Relaxed structures from a DFT study of interstitial Na in WSe2 (P63/mmc)

They can include metastable forms and reference structures, such as a clean host or a free molecule. Learned potentials proposed many of the starting structures, and made any amorphous part.

A periodic cell (NaSe36W18, charge +1), relaxed in r2SCAN+rVV10:
55
Lattice="9.9001 0 0 4.95 8.5737 0 0 0 13.1509" pbc="T T T"
Se 4.953 0.966 1.727
Se 3.309 3.814 1.727
Se 6.598 3.814 1.724
Se 9.902 3.817 1.717
Se 8.252 6.675 1.717
Se 11.552 6.675 1.718
Se 1.702 0.988 1.779
Se 8.203 0.988 1.78
Se 4.952 6.616 1.781
W 3.321 1.921 3.409
W 6.576 1.923 3.409
W 9.898 1.918 3.4
W 4.95 4.736 3.409
W 8.246 4.764 3.382
W 11.548 4.764 3.382
W 6.608 7.617 3.401
W 9.897 7.623 3.382
W 13.186 7.616 3.401
Se 9.902 3.822 5.047
Se 8.258 6.67 5.047
Se 11.544 6.669 5.048
Se 4.953 0.948 5.065
Se 1.658 0.961 5.055
Se 8.247 0.961 5.056
Se 3.293 3.821 5.066
Se 6.612 3.821 5.068
Se 4.952 6.668 5.056
Se 3.306 1.905 8.097
Se 6.592 1.904 8.098
Se 9.897 1.906 8.088
Se 4.948 4.752 8.098
Se 8.237 4.752 8.077
Se 11.556 4.752 8.078
Se 6.602 7.613 8.088
Se 9.896 7.626 8.079
Se 13.192 7.612 8.089
W 1.664 0.958 9.743
W 8.242 0.957 9.744
W 9.899 3.837 9.736
W 4.952 6.656 9.744
W 8.274 6.651 9.736
W 11.528 6.652 9.736
W 4.953 0.951 9.763
W 3.302 3.81 9.763
W 6.603 3.81 9.763
Se 3.298 1.899 11.426
Se 6.598 1.899 11.427
Se 9.898 1.958 11.363
Se 4.947 4.757 11.427
Se 8.252 4.759 11.42
Se 11.541 4.759 11.417
Se 6.647 7.586 11.365
Se 9.896 7.608 11.417
Se 13.147 7.586 11.364
Na 14.848 8.572 13.148

A periodic cell (NaSe76W38, charge +1), relaxed in r2SCAN+rVV10:
115
Lattice="-11.5501 -8.5737 0 -13.2001 5.7158 0 -6.6001 0 -13.1509" pbc="T T T"
Se -24.756 -4.755 -11.488
Se -21.456 -4.756 -11.48
Se -18.149 -4.768 -11.476
Se -14.839 -4.756 -11.482
Se -26.393 -1.896 -11.48
Se -23.099 -1.901 -11.493
Se -19.799 -1.909 -11.489
Se -16.498 -1.909 -11.495
Se -13.192 -1.896 -11.495
Se -9.892 -1.897 -11.476
Se -21.448 0.948 -11.481
Se -18.151 0.947 -11.482
Se -24.742 0.96 -11.489
Se -14.857 0.96 -11.494
Se -11.556 0.964 -11.482
Se -16.506 3.818 -11.475
Se -16.447 -7.587 -11.405
Se -8.301 0.987 -11.404
Se -19.799 3.753 -11.404
W -18.149 -6.651 -9.784
W -14.814 -6.644 -9.79
W -26.401 -3.804 -9.818
W -23.103 -3.802 -9.824
W -19.801 -3.809 -9.818
W -16.495 -3.808 -9.821
W -13.194 -3.799 -9.827
W -21.451 -0.955 -9.825
W -18.145 -0.957 -9.827
W -8.261 -0.956 -9.784
W -24.743 -0.947 -9.824
W -14.849 -0.949 -9.835
W -11.55 -0.944 -9.821
W -23.097 1.909 -9.819
W -19.799 1.867 -9.79
W -16.503 1.906 -9.82
W -13.208 1.91 -9.826
W -9.935 1.93 -9.79
W -18.138 4.759 -9.783
Se -11.548 -4.756 -8.162
Se -23.098 -1.901 -8.161
Se -19.797 -1.902 -8.163
Se -16.492 -1.901 -8.166
Se -13.202 -1.895 -8.166
Se -14.852 0.951 -8.166
Se -13.2 3.814 -8.162
Se -16.482 -7.608 -8.133
Se -21.458 -4.738 -8.145
Se -18.146 -4.744 -8.145
Se -14.837 -4.736 -8.148
Se -26.376 -1.902 -8.145
Se -9.913 -1.907 -8.145
Se -21.462 0.937 -8.145
Se -18.135 0.934 -8.147
Se -11.574 0.956 -8.147
Se -8.265 0.966 -8.133
Se -19.799 3.795 -8.132
Se -16.487 3.804 -8.144
Se -18.15 -6.672 -4.989
Se -14.863 -6.662 -5.007
Se -11.551 -6.653 -5.019
Se -23.086 -3.824 -5.018
Se -19.776 -3.814 -5.004
Se -16.498 -3.809 -4.985
Se -13.215 -3.792 -5.005
Se -9.888 -3.795 -5.006
Se -21.437 -0.952 -5.006
Se -18.148 -0.963 -4.985
Se -14.858 -0.957 -4.985
Se -11.554 -0.956 -4.988
Se -8.252 -0.957 -4.99
Se -4.975 -0.956 -5.006
Se -19.802 1.898 -4.989
Se -16.513 1.877 -5.004
Se -13.204 1.886 -5.006
Se -9.892 1.881 -5.006
Se -14.868 4.749 -5.019
W -13.212 -7.617 -3.368
W -21.416 -4.788 -3.361
W -11.551 -4.725 -3.361
W -23.089 -1.902 -3.367
W -16.537 3.785 -3.362
W -13.201 3.793 -3.368
W -18.142 -4.768 -3.325
W -14.847 -4.764 -3.331
W -8.253 -4.767 -3.333
W -19.8 -1.914 -3.33
W -16.501 -1.909 -3.317
W -13.205 -1.901 -3.324
W -9.899 -1.903 -3.327
W -6.607 -1.911 -3.327
W -18.156 0.941 -3.325
W -8.247 0.944 -3.327
W -4.949 0.946 -3.334
W -14.855 0.95 -3.33
W -11.55 0.951 -3.333
Se -14.844 -6.677 -1.676
Se -11.551 -6.611 -1.747
Se -23.049 -3.845 -1.746
Se -19.794 -3.822 -1.669
Se -16.493 -3.819 -1.657
Se -13.199 -3.805 -1.669
Se -9.902 -3.806 -1.671
Se -6.608 -3.819 -1.662
Se -21.458 -0.961 -1.675
Se -18.158 -0.962 -1.656
Se -8.251 -0.957 -1.658
Se -4.957 -0.962 -1.672
Se -14.852 -0.949 -1.656
Se -11.551 -0.949 -1.662
Se -16.511 1.898 -1.669
Se -13.202 1.909 -1.675
Se -9.894 1.898 -1.671
Se -6.594 1.897 -1.663
Se -14.904 4.729 -1.747
Na -0.003 0 -0.001

A periodic cell (NaSe36W18, charge +1), relaxed in HSE06:
55
Lattice="9.9001 0 0 4.95 8.5737 0 0 0 13.1509" pbc="T T T"
Se 4.953 0.966 1.741
Se 3.309 3.814 1.74
Se 6.597 3.814 1.738
Se 9.902 3.816 1.73
Se 8.252 6.675 1.73
Se 11.552 6.674 1.73
Se 1.7 0.987 1.787
Se 8.204 0.987 1.787
Se 4.952 6.617 1.788
W 3.319 1.919 3.407
W 6.576 1.922 3.407
W 9.897 1.916 3.397
W 4.949 4.737 3.407
W 8.246 4.763 3.381
W 11.547 4.763 3.381
W 6.606 7.617 3.397
W 9.896 7.622 3.38
W 13.185 7.615 3.398
Se 1.657 0.961 5.039
Se 8.248 0.961 5.04
Se 9.902 3.822 5.032
Se 4.952 6.669 5.041
Se 8.258 6.67 5.031
Se 11.544 6.669 5.032
Se 4.953 0.948 5.051
Se 3.294 3.822 5.051
Se 6.612 3.822 5.053
Se 3.306 1.904 8.112
Se 6.592 1.903 8.113
Se 9.897 1.905 8.104
Se 4.948 4.752 8.113
Se 8.237 4.752 8.092
Se 11.556 4.752 8.093
Se 6.602 7.613 8.104
Se 9.896 7.625 8.093
Se 13.192 7.612 8.105
W 1.664 0.959 9.746
W 8.244 0.957 9.747
W 9.9 3.836 9.737
W 4.953 6.658 9.747
W 8.274 6.652 9.738
W 11.531 6.654 9.737
W 4.954 0.951 9.764
W 3.303 3.811 9.764
W 6.604 3.811 9.764
Se 3.298 1.899 11.414
Se 6.598 1.899 11.414
Se 9.898 1.956 11.357
Se 4.947 4.758 11.414
Se 8.252 4.76 11.407
Se 11.54 4.76 11.404
Se 6.646 7.588 11.357
Se 9.896 7.607 11.404
Se 13.149 7.587 11.357
Na 14.848 8.572 13.148

A periodic cell (NaSe36W18, net moment 1 μB), relaxed in HSE06:
55
Lattice="9.9001 0 0 4.95 8.5737 0 0 0 13.1509" pbc="T T T"
Se 4.952 0.965 1.746
Se 3.303 3.815 1.737
Se 6.601 3.814 1.734
Se 9.901 3.814 1.734
Se 8.246 6.673 1.731
Se 11.552 6.673 1.733
Se 1.702 0.985 1.791
Se 8.201 0.987 1.789
Se 4.95 6.614 1.795
W 3.32 1.932 3.413
W 6.579 1.933 3.413
W 9.898 1.916 3.405
W 4.951 4.724 3.412
W 8.244 4.767 3.387
W 11.549 4.765 3.388
W 6.607 7.618 3.405
W 9.893 7.615 3.387
W 13.182 7.62 3.405
Se 9.902 3.821 5.043
Se 4.952 6.662 5.049
Se 8.255 6.669 5.046
Se 11.547 6.669 5.044
Se 4.954 0.947 5.06
Se 1.662 0.961 5.051
Se 8.246 0.962 5.053
Se 3.292 3.824 5.066
Se 6.618 3.823 5.068
Se 3.303 1.904 8.1
Se 6.594 1.904 8.098
Se 9.897 1.911 8.095
Se 11.557 4.75 8.078
Se 4.947 4.753 8.101
Se 8.232 4.751 8.076
Se 6.603 7.611 8.092
Se 9.895 7.627 8.085
Se 13.187 7.612 8.094
W 1.668 0.954 9.739
W 8.242 0.956 9.739
W 9.899 3.849 9.732
W 8.27 6.641 9.731
W 11.53 6.641 9.731
W 4.952 6.658 9.74
W 4.957 0.959 9.757
W 3.301 3.809 9.756
W 6.605 3.807 9.757
Se 9.9 1.96 11.349
Se 3.298 1.901 11.411
Se 6.603 1.901 11.413
Se 4.949 4.76 11.411
Se 8.249 4.76 11.41
Se 11.546 4.759 11.408
Se 6.649 7.587 11.355
Se 9.898 7.609 11.398
Se 13.147 7.588 11.352
Na 4.949 8.573 13.148

A periodic cell (NaSe36W18, charge +1), relaxed in DD-RSH-CAM:
55
Lattice="9.9001 0 0 4.95 8.5737 0 0 0 13.1509" pbc="T T T"
Se 4.952 0.965 1.736
Se 3.308 3.814 1.736
Se 6.597 3.814 1.733
Se 9.901 3.816 1.727
Se 8.251 6.675 1.726
Se 11.551 6.674 1.727
Se 1.701 0.987 1.788
Se 8.202 0.987 1.789
Se 4.951 6.615 1.79
W 3.322 1.922 3.409
W 6.577 1.924 3.408
W 9.899 1.918 3.4
W 4.952 4.737 3.409
W 8.247 4.764 3.382
W 11.549 4.764 3.382
W 6.609 7.618 3.4
W 9.898 7.624 3.382
W 13.187 7.616 3.401
Se 1.657 0.961 5.046
Se 8.247 0.96 5.047
Se 9.901 3.821 5.037
Se 4.951 6.668 5.047
Se 8.257 6.67 5.038
Se 11.543 6.668 5.039
Se 4.952 0.947 5.056
Se 3.293 3.821 5.057
Se 6.611 3.821 5.059
Se 3.307 1.905 8.106
Se 6.593 1.904 8.107
Se 9.898 1.906 8.097
Se 4.949 4.752 8.107
Se 8.238 4.753 8.086
Se 11.557 4.753 8.087
Se 6.603 7.613 8.098
Se 9.897 7.626 8.088
Se 13.193 7.613 8.098
W 1.663 0.957 9.743
W 8.241 0.956 9.744
W 9.898 3.836 9.736
W 8.273 6.65 9.736
W 4.951 6.655 9.744
W 11.527 6.652 9.736
W 4.952 0.95 9.763
W 3.301 3.81 9.763
W 6.602 3.809 9.763
Se 3.299 1.9 11.417
Se 6.599 1.899 11.418
Se 9.899 1.958 11.354
Se 4.948 4.758 11.418
Se 8.253 4.76 11.411
Se 11.542 4.76 11.408
Se 6.648 7.587 11.355
Se 9.897 7.608 11.408
Se 13.148 7.586 11.355
Na 14.848 8.572 13.148

A periodic cell (NaSe36W18, net moment 1 μB), relaxed in DD-RSH-CAM:
55
Lattice="9.9001 0 0 4.95 8.5737 0 0 0 13.1509" pbc="T T T"
Se 4.952 0.965 1.74
Se 3.304 3.815 1.73
Se 6.601 3.814 1.727
Se 9.901 3.814 1.727
Se 8.246 6.673 1.724
Se 11.552 6.673 1.726
Se 1.703 0.986 1.786
Se 8.2 0.988 1.785
Se 4.951 6.613 1.79
W 3.32 1.932 3.41
W 6.579 1.932 3.411
W 9.898 1.916 3.402
W 4.951 4.725 3.41
W 8.244 4.767 3.384
W 11.549 4.765 3.385
W 6.607 7.618 3.403
W 9.893 7.615 3.384
W 13.182 7.62 3.403
Se 9.903 3.821 5.044
Se 8.256 6.67 5.047
Se 11.547 6.669 5.045
Se 4.955 0.947 5.061
Se 1.663 0.962 5.052
Se 8.247 0.963 5.054
Se 3.292 3.824 5.068
Se 6.618 3.823 5.069
Se 4.953 6.663 5.051
Se 3.303 1.904 8.099
Se 6.594 1.904 8.098
Se 9.897 1.911 8.093
Se 11.557 4.75 8.077
Se 4.947 4.753 8.1
Se 8.232 4.751 8.075
Se 6.603 7.611 8.09
Se 9.895 7.627 8.083
Se 13.187 7.612 8.092
W 1.668 0.954 9.741
W 8.242 0.956 9.741
W 9.899 3.849 9.735
W 8.271 6.642 9.733
W 11.529 6.641 9.734
W 4.952 6.658 9.742
W 4.956 0.958 9.76
W 3.301 3.809 9.759
W 6.605 3.807 9.76
Se 3.298 1.901 11.418
Se 6.603 1.9 11.42
Se 9.899 1.96 11.354
Se 4.949 4.759 11.417
Se 8.249 4.76 11.417
Se 11.546 4.758 11.414
Se 6.649 7.586 11.36
Se 9.897 7.609 11.405
Se 13.146 7.588 11.357
Na 4.949 8.573 13.148
